Relaxed structures: C12H10CuN12

Biaxial strain was applied to C12H10CuN12 in the (001) plane. Positive strain is tensile. The atoms and the rest of the lattice relaxed, so that the only stress is the imposed one.

C12H10CuN12 (P-1), spin-polarized, relaxed in r2SCAN+D3(BJ):
{"group": "P-1", "cell": {"a": 6.25, "b": 7.076, "c": 9.205, "alpha": 102.0, "beta": 99.52, "gamma": 109.7}, "sites": [["C", "2i", 0.1172, 0.1443, 0.3369], ["C", "2i", 0.1402, 0.6233, 0.8958], ["C", "2i", 0.2553, 0.2126, 0.4835], ["C", "2i", 0.2676, 0.3514, 0.8738], ["C", "2i", 0.4305, 0.1283, 0.2433], ["C", "2i", 0.4935, 0.2392, 0.5033], ["Cu", "1a", 0, 0, 0], ["H", "2i", 0.0659, 0.876, 0.686], ["H", "2i", 0.1848, 0.2497, 0.58], ["H", "2i", 0.1913, 0.6828, 0.3469], ["H", "2i", 0.4217, 0.6914, 0.263], ["H", "2i", 0.4964, 0.0886, 0.1444], ["N", "2i", 0.1069, 0.7722, 0.9486], ["N", "2i", 0.1596, 0.4586, 0.8199], ["N", "2i", 0.2029, 0.099, 0.2144], ["N", "2i", 0.3545, 0.2364, 0.9037], ["N", "2i", 0.3581, 0.6921, 0.3571], ["N", "2i", 0.4209, 0.8022, 0.6198]]}

C12H10CuN12 (P-1), spin-polarized, relaxed in rVV10:
{"group": "P-1", "cell": {"a": 6.245, "b": 7.127, "c": 9.311, "alpha": 102.44, "beta": 99.04, "gamma": 110.03}, "sites": [["C", "2i", 0.1184, 0.149, 0.3379], ["C", "2i", 0.1397, 0.6223, 0.8953], ["C", "2i", 0.2571, 0.2169, 0.4836], ["C", "2i", 0.2723, 0.3525, 0.8698], ["C", "2i", 0.434, 0.1293, 0.2438], ["C", "2i", 0.4962, 0.2409, 0.5034], ["Cu", "1a", 0, 0, 0], ["H", "2i", 0.0653, 0.8691, 0.6841], ["H", "2i", 0.1859, 0.2558, 0.5799], ["H", "2i", 0.187, 0.6827, 0.3468], ["H", "2i", 0.4212, 0.6927, 0.2637], ["H", "2i", 0.4996, 0.912, 0.8547], ["N", "2i", 0.1076, 0.7726, 0.9482], ["N", "2i", 0.1562, 0.4556, 0.8188], ["N", "2i", 0.205, 0.1018, 0.2156], ["N", "2i", 0.3555, 0.6921, 0.3575], ["N", "2i", 0.3656, 0.2405, 0.8965], ["N", "2i", 0.417, 0.8017, 0.6197]]}

C12H10CuN12 (P-1), -1.5% biaxial strain in the (001) plane, spin-polarized, relaxed in r2SCAN+D3(BJ):
{"group": "P-1", "cell": {"a": 6.161, "b": 6.991, "c": 9.285, "alpha": 102.19, "beta": 99.35, "gamma": 109.5}, "sites": [["C", "2i", 0.116, 0.1432, 0.3348], ["C", "2i", 0.1381, 0.6173, 0.8942], ["C", "2i", 0.2551, 0.2114, 0.4801], ["C", "2i", 0.2732, 0.3466, 0.8716], ["C", "2i", 0.4343, 0.1284, 0.2417], ["C", "2i", 0.4964, 0.2384, 0.4996], ["Cu", "1a", 0, 0, 0], ["H", "2i", 0.0694, 0.8767, 0.6875], ["H", "2i", 0.1831, 0.2484, 0.576], ["H", "2i", 0.1849, 0.6839, 0.3522], ["H", "2i", 0.4183, 0.6935, 0.2687], ["H", "2i", 0.4982, 0.9108, 0.8564], ["N", "2i", 0.0999, 0.7649, 0.9487], ["N", "2i", 0.1634, 0.4543, 0.8172], ["N", "2i", 0.2036, 0.0981, 0.2132], ["N", "2i", 0.3539, 0.6935, 0.3621], ["N", "2i", 0.3625, 0.2316, 0.9026], ["N", "2i", 0.4159, 0.8019, 0.6225]]}

C12H10CuN12 (P-1), -1.5% biaxial strain in the (001) plane, spin-polarized, relaxed in rVV10:
{"group": "P-1", "cell": {"a": 6.152, "b": 7.018, "c": 9.416, "alpha": 102.6, "beta": 98.89, "gamma": 109.99}, "sites": [["C", "2i", 0.1173, 0.1483, 0.3353], ["C", "2i", 0.1365, 0.6151, 0.8937], ["C", "2i", 0.2569, 0.2158, 0.4795], ["C", "2i", 0.2795, 0.3477, 0.8665], ["C", "2i", 0.4383, 0.1304, 0.2422], ["C", "2i", 0.4996, 0.2405, 0.499], ["Cu", "1a", 0, 0, 0], ["H", "2i", 0.0689, 0.8696, 0.6861], ["H", "2i", 0.1796, 0.6836, 0.3533], ["H", "2i", 0.1842, 0.2545, 0.5749], ["H", "2i", 0.417, 0.6946, 0.2706], ["H", "2i", 0.4936, 0.9103, 0.8553], ["N", "2i", 0.0968, 0.7625, 0.949], ["N", "2i", 0.1613, 0.4514, 0.8154], ["N", "2i", 0.206, 0.1017, 0.2143], ["N", "2i", 0.3507, 0.6933, 0.3635], ["N", "2i", 0.376, 0.2357, 0.894], ["N", "2i", 0.4113, 0.8006, 0.6228]]}

C12H10CuN12 (P-1), -0.75% biaxial strain in the (001) plane, spin-polarized, relaxed in r2SCAN+D3(BJ):
{"group": "P-1", "cell": {"a": 6.208, "b": 7.045, "c": 9.242, "alpha": 102.14, "beta": 99.5, "gamma": 109.5}, "sites": [["C", "2i", 0.1162, 0.1443, 0.336], ["C", "2i", 0.1397, 0.6209, 0.8954], ["C", "2i", 0.2545, 0.2126, 0.4822], ["C", "2i", 0.2699, 0.3492, 0.8731], ["C", "2i", 0.4321, 0.1285, 0.2432], ["C", "2i", 0.4942, 0.2393, 0.5022], ["Cu", "1a", 0, 0, 0], ["H", "2i", 0.068, 0.8758, 0.6869], ["H", "2i", 0.1831, 0.2499, 0.5783], ["H", "2i", 0.1892, 0.6829, 0.3484], ["H", "2i", 0.4211, 0.6917, 0.265], ["H", "2i", 0.4989, 0.0888, 0.1448], ["N", "2i", 0.1042, 0.7692, 0.9491], ["N", "2i", 0.1617, 0.457, 0.8188], ["N", "2i", 0.2031, 0.0989, 0.2141], ["N", "2i", 0.357, 0.6921, 0.3586], ["N", "2i", 0.3573, 0.2339, 0.9037], ["N", "2i", 0.419, 0.8019, 0.6203]]}

C12H10CuN12 (P-1), -0.75% biaxial strain in the (001) plane, spin-polarized, relaxed in rVV10:
{"group": "P-1", "cell": {"a": 6.199, "b": 7.072, "c": 9.356, "alpha": 102.43, "beta": 99.11, "gamma": 110.0}, "sites": [["C", "2i", 0.1174, 0.1495, 0.3369], ["C", "2i", 0.1391, 0.6195, 0.8952], ["C", "2i", 0.2563, 0.2175, 0.4823], ["C", "2i", 0.2753, 0.35, 0.8688], ["C", "2i", 0.436, 0.1301, 0.2442], ["C", "2i", 0.4972, 0.2417, 0.5026], ["Cu", "1a", 0, 0, 0], ["H", "2i", 0.0676, 0.8685, 0.6853], ["H", "2i", 0.184, 0.2566, 0.5778], ["H", "2i", 0.1841, 0.6821, 0.3479], ["H", "2i", 0.42, 0.6922, 0.2655], ["H", "2i", 0.4966, 0.9115, 0.8535], ["N", "2i", 0.1037, 0.7685, 0.9495], ["N", "2i", 0.1593, 0.4543, 0.8175], ["N", "2i", 0.2054, 0.1024, 0.2155], ["N", "2i", 0.3538, 0.6911, 0.3587], ["N", "2i", 0.3692, 0.2373, 0.896], ["N", "2i", 0.4146, 0.8008, 0.6196]]}

C12H10CuN12 (P-1), +0.75% biaxial strain in the (001) plane, spin-polarized, relaxed in r2SCAN+D3(BJ):
{"group": "P-1", "cell": {"a": 6.302, "b": 7.152, "c": 9.142, "alpha": 101.82, "beta": 99.82, "gamma": 109.51}, "sites": [["C", "2i", 0.1162, 0.1439, 0.3386], ["C", "2i", 0.1423, 0.6286, 0.8976], ["C", "2i", 0.2532, 0.2126, 0.4865], ["C", "2i", 0.2626, 0.3552, 0.8767], ["C", "2i", 0.4278, 0.1294, 0.2458], ["C", "2i", 0.4898, 0.2399, 0.5073], ["Cu", "1a", 0, 0, 0], ["H", "2i", 0.0659, 0.8774, 0.6852], ["H", "2i", 0.1827, 0.2488, 0.5833], ["H", "2i", 0.1973, 0.6811, 0.3406], ["H", "2i", 0.4266, 0.6905, 0.2573], ["H", "2i", 0.4935, 0.0905, 0.1466], ["N", "2i", 0.114, 0.779, 0.9491], ["N", "2i", 0.1558, 0.4623, 0.8227], ["N", "2i", 0.2016, 0.0993, 0.2158], ["N", "2i", 0.3474, 0.24, 0.9064], ["N", "2i", 0.3631, 0.6912, 0.3517], ["N", "2i", 0.4249, 0.8012, 0.616]]}

C12H10CuN12 (P-1), +0.75% biaxial strain in the (001) plane, spin-polarized, relaxed in rVV10:
{"group": "P-1", "cell": {"a": 6.292, "b": 7.179, "c": 9.254, "alpha": 102.16, "beta": 99.38, "gamma": 110.0}, "sites": [["C", "2i", 0.1177, 0.1491, 0.3393], ["C", "2i", 0.142, 0.6271, 0.8969], ["C", "2i", 0.2553, 0.2175, 0.4863], ["C", "2i", 0.268, 0.3556, 0.8722], ["C", "2i", 0.4317, 0.13, 0.2464], ["C", "2i", 0.4931, 0.2418, 0.5073], ["Cu", "1a", 0, 0, 0], ["H", "2i", 0.0651, 0.8697, 0.6838], ["H", "2i", 0.1842, 0.2562, 0.5825], ["H", "2i", 0.192, 0.6809, 0.3407], ["H", "2i", 0.4254, 0.6917, 0.2583], ["H", "2i", 0.4979, 0.089, 0.1478], ["N", "2i", 0.1144, 0.7788, 0.9489], ["N", "2i", 0.1536, 0.4592, 0.8211], ["N", "2i", 0.2041, 0.1024, 0.2169], ["N", "2i", 0.359, 0.2428, 0.8986], ["N", "2i", 0.3596, 0.6906, 0.3522], ["N", "2i", 0.4204, 0.8009, 0.6159]]}

C12H10CuN12 (P-1), +1.5% biaxial strain in the (001) plane, spin-polarized, relaxed in r2SCAN+D3(BJ):
{"group": "P-1", "cell": {"a": 6.347, "b": 7.2, "c": 9.1, "alpha": 101.65, "beta": 100.12, "gamma": 109.47}, "sites": [["C", "2i", 0.1154, 0.1448, 0.3401], ["C", "2i", 0.1439, 0.6328, 0.8993], ["C", "2i", 0.2517, 0.2144, 0.489], ["C", "2i", 0.2588, 0.3583, 0.8791], ["C", "2i", 0.4255, 0.131, 0.2482], ["C", "2i", 0.487, 0.2417, 0.5109], ["Cu", "1a", 0, 0, 0], ["H", "2i", 0.0659, 0.8772, 0.6846], ["H", "2i", 0.1818, 0.2509, 0.5857], ["H", "2i", 0.202, 0.6792, 0.3353], ["H", "2i", 0.4304, 0.6889, 0.2527], ["H", "2i", 0.491, 0.0926, 0.1489], ["N", "2i", 0.1194, 0.7842, 0.95], ["N", "2i", 0.1531, 0.4654, 0.8251], ["N", "2i", 0.2004, 0.1003, 0.2173], ["N", "2i", 0.3422, 0.2429, 0.9086], ["N", "2i", 0.3669, 0.6895, 0.3471], ["N", "2i", 0.428, 0.7993, 0.6126]]}

C12H10CuN12 (P-1), +1.5% biaxial strain in the (001) plane, spin-polarized, relaxed in rVV10:
{"group": "P-1", "cell": {"a": 6.337, "b": 7.227, "c": 9.21, "alpha": 102.21, "beta": 99.32, "gamma": 109.96}, "sites": [["C", "2i", 0.1189, 0.1493, 0.3407], ["C", "2i", 0.1422, 0.6296, 0.8972], ["C", "2i", 0.2564, 0.218, 0.4881], ["C", "2i", 0.2648, 0.3578, 0.8739], ["C", "2i", 0.4298, 0.1299, 0.2462], ["C", "2i", 0.4924, 0.242, 0.5084], ["Cu", "1a", 0, 0, 0], ["H", "2i", 0.0627, 0.8697, 0.6821], ["H", "2i", 0.1866, 0.2569, 0.585], ["H", "2i", 0.1946, 0.6811, 0.3394], ["H", "2i", 0.4261, 0.6907, 0.2561], ["H", "2i", 0.4951, 0.0893, 0.1468], ["N", "2i", 0.1178, 0.7825, 0.9476], ["N", "2i", 0.1501, 0.46, 0.8228], ["N", "2i", 0.2038, 0.1022, 0.2173], ["N", "2i", 0.3555, 0.246, 0.9003], ["N", "2i", 0.361, 0.6907, 0.3507], ["N", "2i", 0.4226, 0.801, 0.6157]]}

C12H10CuN12 (P-1), +1.5% biaxial strain in the (001) plane, other dimensions held, spin-polarized, relaxed in r2SCAN+D3(BJ):
{"group": "P-1", "cell": {"a": 6.349, "b": 7.205, "c": 9.198, "alpha": 102.08, "beta": 99.79, "gamma": 109.51}, "sites": [["C", "2i", 0.1144, 0.1433, 0.3376], ["C", "2i", 0.1415, 0.6311, 0.898], ["C", "2i", 0.2496, 0.2115, 0.485], ["C", "2i", 0.2579, 0.3574, 0.8768], ["C", "2i", 0.425, 0.1309, 0.2461], ["C", "2i", 0.4848, 0.2393, 0.5065], ["Cu", "1a", 0, 0, 0], ["H", "2i", 0.0667, 0.8787, 0.6868], ["H", "2i", 0.1789, 0.2467, 0.5812], ["H", "2i", 0.205, 0.6817, 0.3413], ["H", "2i", 0.4337, 0.6919, 0.2593], ["H", "2i", 0.4913, 0.0935, 0.1476], ["N", "2i", 0.1171, 0.7829, 0.9488], ["N", "2i", 0.1507, 0.4633, 0.824], ["N", "2i", 0.2002, 0.1002, 0.2156], ["N", "2i", 0.3425, 0.2432, 0.9058], ["N", "2i", 0.3699, 0.6926, 0.3529], ["N", "2i", 0.4294, 0.8004, 0.616]]}

C12H10CuN12 (P-1), +1.5% biaxial strain in the (001) plane, other dimensions held, spin-polarized, relaxed in rVV10:
{"group": "P-1", "cell": {"a": 6.339, "b": 7.233, "c": 9.323, "alpha": 102.56, "beta": 99.2, "gamma": 110.0}, "sites": [["C", "2i", 0.1172, 0.1475, 0.3379], ["C", "2i", 0.1401, 0.6287, 0.8962], ["C", "2i", 0.2536, 0.2149, 0.484], ["C", "2i", 0.2642, 0.3577, 0.871], ["C", "2i", 0.4292, 0.1296, 0.245], ["C", "2i", 0.4898, 0.2399, 0.5046], ["Cu", "1a", 0, 0, 0], ["H", "2i", 0.0643, 0.8718, 0.685], ["H", "2i", 0.1826, 0.252, 0.5799], ["H", "2i", 0.1977, 0.6823, 0.3442], ["H", "2i", 0.4298, 0.6927, 0.2624], ["H", "2i", 0.4953, 0.0896, 0.1469], ["N", "2i", 0.1161, 0.7818, 0.9469], ["N", "2i", 0.1476, 0.4588, 0.8217], ["N", "2i", 0.2032, 0.1019, 0.2159], ["N", "2i", 0.3567, 0.2471, 0.8962], ["N", "2i", 0.3644, 0.6929, 0.3558], ["N", "2i", 0.4242, 0.8021, 0.618]]}
